Relaxed structures: Cu3Sn

Biaxial strain was applied to Cu3Sn in the (0001) plane. Positive strain is tensile. The atoms and the rest of the lattice relaxed, so that the only stress is the imposed one.

Cu3Sn (P63/mmc), relaxed in LDA (VASP):
{"group": "P6_3/mmc", "cell": {"a": 5.467, "c": 4.171}, "sites": [["Cu", "6h", 0.1544, 0.3087, 0.75], ["Sn", "2c", "1/3", "2/3", 0.25]]}

Cu3Sn (P63/mmc), -2% biaxial strain in the (0001) plane, relaxed in r2SCAN (our DFT code):
{"group": "P6_3/mmc", "cell": {"a": 5.426, "c": 4.332}, "sites": [["Cu", "6h", 0.1568, 0.3136, 0.75], ["Sn", "2c", "1/3", "2/3", 0.25]]}

Cu3Sn (P63/mmc), -2% biaxial strain in the (0001) plane, relaxed in PBEsol (our DFT code):
{"group": "P6_3/mmc", "cell": {"a": 5.396, "c": 4.315}, "sites": [["Cu", "6h", 0.1571, 0.3142, 0.75], ["Sn", "2c", "1/3", "2/3", 0.25]]}

Cu3Sn (P63/mmc), -2% biaxial strain in the (0001) plane, relaxed in LDA (VASP):
{"group": "P6_3/mmc", "cell": {"a": 5.357, "c": 4.263}, "sites": [["Cu", "6h", 0.1564, 0.3128, 0.75], ["Sn", "2c", "1/3", "2/3", 0.25]]}

Cu3Sn (P63/mmc), -2% biaxial strain in the (0001) plane, relaxed in r2SCAN+SOC (our DFT code):
{"group": "P6_3/mmc", "cell": {"a": 5.425, "c": 4.33}, "sites": [["Cu", "6h", 0.1568, 0.3136, 0.75], ["Sn", "2c", "1/3", "2/3", 0.25]]}

Cu3Sn (P63/mmc), -2% biaxial strain in the (0001) plane, relaxed in HSE06 (our DFT code):
{"group": "P6_3/mmc", "cell": {"a": 5.415, "c": 4.449}, "sites": [["Cu", "6h", 0.1592, 0.3184, 0.75], ["Sn", "2c", "1/3", "2/3", 0.25]]}

Cu3Sn (P63/mmc), -1% biaxial strain in the (0001) plane, relaxed in r2SCAN (our DFT code):
{"group": "P6_3/mmc", "cell": {"a": 5.481, "c": 4.277}, "sites": [["Cu", "6h", 0.1558, 0.3116, 0.75], ["Sn", "2c", "1/3", "2/3", 0.25]]}

Cu3Sn (P63/mmc), -1% biaxial strain in the (0001) plane, relaxed in PBEsol (our DFT code):
{"group": "P6_3/mmc", "cell": {"a": 5.451, "c": 4.26}, "sites": [["Cu", "6h", 0.1561, 0.3122, 0.75], ["Sn", "2c", "1/3", "2/3", 0.25]]}

Cu3Sn (P63/mmc), -1% biaxial strain in the (0001) plane, relaxed in LDA (VASP):
{"group": "P6_3/mmc", "cell": {"a": 5.412, "c": 4.209}, "sites": [["Cu", "6h", 0.1554, 0.3108, 0.75], ["Sn", "2c", "1/3", "2/3", 0.25]]}

Cu3Sn (P63/mmc), -1% biaxial strain in the (0001) plane, relaxed in r2SCAN+SOC (our DFT code):
{"group": "P6_3/mmc", "cell": {"a": 5.481, "c": 4.276}, "sites": [["Cu", "6h", 0.1558, 0.3116, 0.75], ["Sn", "2c", "1/3", "2/3", 0.25]]}

Cu3Sn (P63/mmc), -1% biaxial strain in the (0001) plane, relaxed in HSE06 (our DFT code):
{"group": "P6_3/mmc", "cell": {"a": 5.47, "c": 4.407}, "sites": [["Cu", "6h", 0.1584, 0.3169, 0.75], ["Sn", "2c", "1/3", "2/3", 0.25]]}

Cu3Sn (P63/mmc), +1% biaxial strain in the (0001) plane, relaxed in r2SCAN (our DFT code):
{"group": "P6_3/mmc", "cell": {"a": 5.592, "c": 4.204}, "sites": [["Cu", "6h", 0.1539, 0.3079, 0.75], ["Sn", "2c", "1/3", "2/3", 0.25]]}

Cu3Sn (P63/mmc), +1% biaxial strain in the (0001) plane, relaxed in PBEsol (our DFT code):
{"group": "P6_3/mmc", "cell": {"a": 5.562, "c": 4.184}, "sites": [["Cu", "6h", 0.1543, 0.3086, 0.75], ["Sn", "2c", "1/3", "2/3", 0.25]]}

Cu3Sn (P63/mmc), +1% biaxial strain in the (0001) plane, relaxed in LDA (VASP):
{"group": "P6_3/mmc", "cell": {"a": 5.521, "c": 4.133}, "sites": [["Cu", "6h", 0.1535, 0.307, 0.75], ["Sn", "2c", "1/3", "2/3", 0.25]]}

Cu3Sn (P63/mmc), +1% biaxial strain in the (0001) plane, relaxed in r2SCAN+SOC (our DFT code):
{"group": "P6_3/mmc", "cell": {"a": 5.592, "c": 4.204}, "sites": [["Cu", "6h", 0.1539, 0.3079, 0.75], ["Sn", "2c", "1/3", "2/3", 0.25]]}

Cu3Sn (P63/mmc), +1% biaxial strain in the (0001) plane, relaxed in HSE06 (our DFT code):
{"group": "P6_3/mmc", "cell": {"a": 5.581, "c": 4.338}, "sites": [["Cu", "6h", 0.1568, 0.3136, 0.75], ["Sn", "2c", "1/3", "2/3", 0.25]]}

Cu3Sn (P63/mmc), +2% biaxial strain in the (0001) plane, relaxed in r2SCAN (our DFT code):
{"group": "P6_3/mmc", "cell": {"a": 5.647, "c": 4.166}, "sites": [["Cu", "6h", 0.1531, 0.3061, 0.75], ["Sn", "2c", "1/3", "2/3", 0.25]]}

Cu3Sn (P63/mmc), +2% biaxial strain in the (0001) plane, relaxed in PBEsol (our DFT code):
{"group": "P6_3/mmc", "cell": {"a": 5.617, "c": 4.146}, "sites": [["Cu", "6h", 0.1535, 0.3069, 0.75], ["Sn", "2c", "1/3", "2/3", 0.25]]}

Cu3Sn (P63/mmc), +2% biaxial strain in the (0001) plane, relaxed in LDA (VASP):
{"group": "P6_3/mmc", "cell": {"a": 5.576, "c": 4.094}, "sites": [["Cu", "6h", 0.1527, 0.3053, 0.75], ["Sn", "2c", "1/3", "2/3", 0.25]]}

Cu3Sn (P63/mmc), +2% biaxial strain in the (0001) plane, relaxed in r2SCAN+SOC (our DFT code):
{"group": "P6_3/mmc", "cell": {"a": 5.647, "c": 4.165}, "sites": [["Cu", "6h", 0.1531, 0.3062, 0.75], ["Sn", "2c", "1/3", "2/3", 0.25]]}

Cu3Sn (P63/mmc), +2% biaxial strain in the (0001) plane, relaxed in OFR2 (VASP):
{"group": "P6_3/mmc", "cell": {"a": 5.63, "c": 4.14}, "sites": [["Cu", "6h", 0.1532, 0.3064, 0.75], ["Sn", "2c", "1/3", "2/3", 0.25]]}

Cu3Sn (P63/mmc), +2% biaxial strain in the (0001) plane, relaxed in HSE06 (our DFT code):
{"group": "P6_3/mmc", "cell": {"a": 5.636, "c": 4.302}, "sites": [["Cu", "6h", 0.1561, 0.3121, 0.75], ["Sn", "2c", "1/3", "2/3", 0.25]]}

Cu3Sn (P63/mmc), +2% biaxial strain in the (0001) plane, other dimensions held, relaxed in r2SCAN (our DFT code):
{"group": "P6_3/mmc", "cell": {"a": 5.647, "c": 4.24}, "sites": [["Cu", "6h", 0.1531, 0.3061, 0.75], ["Sn", "2c", "1/3", "2/3", 0.25]]}

Cu3Sn (P63/mmc), +2% biaxial strain in the (0001) plane, other dimensions held, relaxed in PBEsol (our DFT code):
{"group": "P6_3/mmc", "cell": {"a": 5.617, "c": 4.219}, "sites": [["Cu", "6h", 0.1535, 0.3069, 0.75], ["Sn", "2c", "1/3", "2/3", 0.25]]}

Cu3Sn (P63/mmc), +2% biaxial strain in the (0001) plane, other dimensions held, relaxed in LDA (VASP):
{"group": "P6_3/mmc", "cell": {"a": 5.576, "c": 4.171}, "sites": [["Cu", "6h", 0.1526, 0.3053, 0.75], ["Sn", "2c", "1/3", "2/3", 0.25]]}

Cu3Sn (P63/mmc), +2% biaxial strain in the (0001) plane, other dimensions held, relaxed in r2SCAN+SOC (our DFT code):
{"group": "P6_3/mmc", "cell": {"a": 5.647, "c": 4.238}, "sites": [["Cu", "6h", 0.1531, 0.3062, 0.75], ["Sn", "2c", "1/3", "2/3", 0.25]]}

Cu3Sn (P63/mmc), +2% biaxial strain in the (0001) plane, other dimensions held, relaxed in HSE06 (our DFT code):
{"group": "P6_3/mmc", "cell": {"a": 5.636, "c": 4.369}, "sites": [["Cu", "6h", 0.1562, 0.3124, 0.75], ["Sn", "2c", "1/3", "2/3", 0.25]]}
